Relaxed structures: CdHgZn2S4

The amount of As in strained CdHgZn2S4 was varied, by putting it in place of one S atom (next to 1 Hg and 3 Zn) in cells of 32 and 8 atoms. In each cell the atoms and the lattice normal to the strained plane relaxed.

CdHgZn2S4 (P3m1), under +2.4% of biaxial strain in the (0001) plane, relaxed in RPBE+D3 (VASP):
{"group": "P3m1", "cell": {"a": 4.039, "c": 13.084}, "sites": [["Cd", "1a", 0, 0, 0.9986], ["Hg", "1a", 0, 0, 0.4958], ["S", "1a", 0, 0, 0.301], ["S", "1a", 0, 0, 0.8041], ["S", "1b", "1/3", "2/3", 0.5745], ["S", "1c", "2/3", "1/3", 0.0721], ["Zn", "1b", "1/3", "2/3", 0.7529], ["Zn", "1c", "2/3", "1/3", 0.2509]]}

As substituting for S (next to 1 Hg and 3 Zn) in CdHgZn2S4 (P3m1), under +2.4% of biaxial strain in the (0001) plane, 6.25% As, relaxed in PBEsol (GPAW):
{"group": "P3m1", "cell": {"a": 8.077, "c": 12.946}, "sites": [["As", "1a", 0, 0, 0.2954], ["Cd", "1a", 0, 0, 0.0029], ["Cd", "3d", 0.0011, 0.5006, 0.9979], ["Hg", "1a", 0, 0, 0.4873], ["Hg", "3d", 0.004, 0.502, 0.4994], ["S", "1a", 0, 0, 0.8072], ["S", "1b", "1/3", "2/3", 0.0703], ["S", "1c", "2/3", "1/3", 0.5728], ["S", "3d", 0.0005, 0.5002, 0.3028], ["S", "3d", 0.1652, 0.3305, 0.5763], ["S", "3d", 0.3374, 0.1687, 0.069], ["S", "3d", 0.5002, 0.0003, 0.804], ["Zn", "1b", "1/3", "2/3", 0.2502], ["Zn", "1c", "2/3", "1/3", 0.7527], ["Zn", "3d", 0.1665, 0.3331, 0.755], ["Zn", "3d", 0.3412, 0.1706, 0.2493]]}

As substituting for S (next to 1 Hg and 3 Zn) in CdHgZn2S4 (P3m1), under +2.4% of biaxial strain in the (0001) plane, 6.25% As, relaxed in RPBE+D3 (VASP):
{"group": "P3m1", "cell": {"a": 8.077, "c": 13.174}, "sites": [["As", "1a", 0, 0, 0.2929], ["Cd", "1a", 0, 0, 0.003], ["Cd", "3d", 0.0015, 0.5008, 0.9963], ["Hg", "1a", 0, 0, 0.4815], ["Hg", "3d", 0.0057, 0.5028, 0.499], ["S", "1a", 0, 0, 0.8083], ["S", "1b", "1/3", "2/3", 0.0725], ["S", "1c", "2/3", "1/3", 0.5736], ["S", "3d", 0.0009, 0.5005, 0.3039], ["S", "3d", 0.1639, 0.3277, 0.5776], ["S", "3d", 0.3385, 0.1693, 0.0711], ["S", "3d", 0.5002, 0.0003, 0.8037], ["Zn", "1b", "1/3", "2/3", 0.2505], ["Zn", "1c", "2/3", "1/3", 0.7512], ["Zn", "3d", 0.1662, 0.3324, 0.7544], ["Zn", "3d", 0.3435, 0.1718, 0.2497]]}

As substituting for S (next to 1 Hg and 3 Zn) in CdHgZn2S4 (P3m1), under +2.4% of biaxial strain in the (0001) plane, 25% As, relaxed in PBEsol (GPAW):
8
Lattice="2.0193 3.4976 0 2.0193 -3.4976 0 0 0 -13.2455" pbc="T T T"
Cd 0 0 -13.181
S 0 0 -10.679
Zn 2.019 -1.166 -10.006
S 2.019 -1.166 -7.707
Hg 0 0 -6.608
As 0 0 -4.072
Zn 2.019 1.166 -3.175
S 2.019 1.166 -0.866

As substituting for S (next to 1 Hg and 3 Zn) in CdHgZn2S4 (P3m1), under +2.4% of biaxial strain in the (0001) plane, 25% As, relaxed in RPBE+D3 (VASP):
8
Lattice="2.0193 3.4976 0 2.0193 -3.4976 0 0 0 -13.5162" pbc="T T T"
Cd 0 0 -13.429
S 0 0 -10.905
Zn 2.019 -1.166 -10.204
S 2.019 -1.166 -7.891
Hg 0 0 -6.709
As 0 0 -4.166
Zn 2.019 1.166 -3.226
S 2.019 1.166 -0.914
